Relaxed structures: Pd2CuAl3

One point defect at a time was put into Pd2CuAl3: Al vacancy (14-fold site); Pd-on-Cu antisite; O interstitial. The perfect cell has 36 atoms. Its lattice was held, and the atoms relaxed.

Pd2CuAl3 (P-3m1), relaxed in PBEsol (VASP):
{"group": "P-3m1", "cell": {"a": 4.262, "c": 5.231}, "sites": [["Al", "1b", 0, 0, 0.5], ["Al", "2d", "1/3", "2/3", 0.1623], ["Cu", "1a", 0, 0, 0], ["Pd", "2d", "1/3", "2/3", 0.6673]]}

A neutral Al vacancy (14-fold site) in Pd2CuAl3 (P-3m1), 36-atom cell, relaxed in PBEsol (VASP):
{"group": "P31m", "cell": {"a": 7.381, "c": 10.463}, "sites": [["Al", "1a", 0, 0, 0.084], ["Al", "2b", "1/3", "2/3", 0.0777], ["Al", "2b", "1/3", "2/3", 0.5761], ["Al", "3c", 0, 0.3347, 0.9166], ["Al", "3c", 0, 0.3368, 0.4207], ["Al", "3c", 0, 0.6688, 0.2556], ["Al", "3c", 0, 0.6708, 0.748], ["Cu", "3c", 0, 0.6693, 0.0016], ["Cu", "3c", 0, 0.6913, 0.5066], ["Pd", "1a", 0, 0, 0.3351], ["Pd", "1a", 0, 0, 0.8383], ["Pd", "2b", "1/3", "2/3", 0.3278], ["Pd", "2b", "1/3", "2/3", 0.8295], ["Pd", "3c", 0, 0.3345, 0.1649], ["Pd", "3c", 0, 0.3347, 0.6657]]}

A neutral Pd-on-Cu antisite in Pd2CuAl3 (P-3m1), 36-atom cell, relaxed in PBEsol (VASP):
{"group": "P-31m", "cell": {"a": 7.381, "c": 10.463}, "sites": [["Al", "2e", 0, 0, 0.251], ["Al", "4h", "1/3", "2/3", 0.2494], ["Al", "6k", 0, 0.3337, 0.581], ["Al", "6k", 0, 0.3359, 0.081], ["Cu", "1b", 0, 0, 0.5], ["Cu", "2c", "1/3", "2/3", 0], ["Cu", "2d", "1/3", "2/3", 0.5], ["Pd", "1a", 0, 0, 0], ["Pd", "6k", 0, 0.3327, 0.3344], ["Pd", "6k", 0, 0.334, 0.8319]]}

A neutral O interstitial in Pd2CuAl3 (P-3m1), 36-atom cell, relaxed in PBEsol (VASP):
37
Lattice="6.3925 -3.6907 0 -6.3925 -3.6907 0 0 0 -10.4629" pbc="T T T"
Cu 0 -7.27 -10.415
Al 0.018 -2.389 -9.698
Al -2.141 -6.103 -9.599
Al -4.193 -2.421 -9.626
Pd 0.048 -4.806 -8.968
Pd -4.277 -4.877 -8.729
Pd 4.332 -4.861 -8.732
Al -6.341 -3.699 -7.995
Al -2.062 -3.738 -7.966
Al 2.101 -3.727 -7.942
Pd -0.009 -2.478 -7.068
Pd -3.969 -2.459 -7.003
Pd 3.949 -2.454 -6.956
O -0.182 -6.493 -6.505
Al 0.087 -4.794 -6.113
Al -2.035 -1.214 -6.054
Al 2.043 -1.195 -6.044
Cu -2.098 -3.753 -5.347
Cu 2.19 -3.744 -5.299
Cu 0.026 -0.087 -4.789
Al -4.17 -2.455 -4.402
Al 0.023 -2.51 -4.428
Al 4.197 -2.431 -4.361
Pd 0.015 -4.944 -3.568
Pd -2.055 -1.191 -3.475
Pd -4.315 -4.879 -3.444
Al -2.119 -3.684 -2.719
Al 2.147 -3.681 -2.695
Al 0.008 -7.341 -2.439
Pd 0 -2.495 -1.799
Pd -4.178 -2.422 -1.751
Pd -2.184 -6.109 -1.716
Al 0.026 -4.908 -0.972
Al -4.279 -4.877 -0.838
Al 4.299 -4.881 -0.846
Cu -2.081 -3.669 -0.115
Cu 2.134 -3.664 -0.088
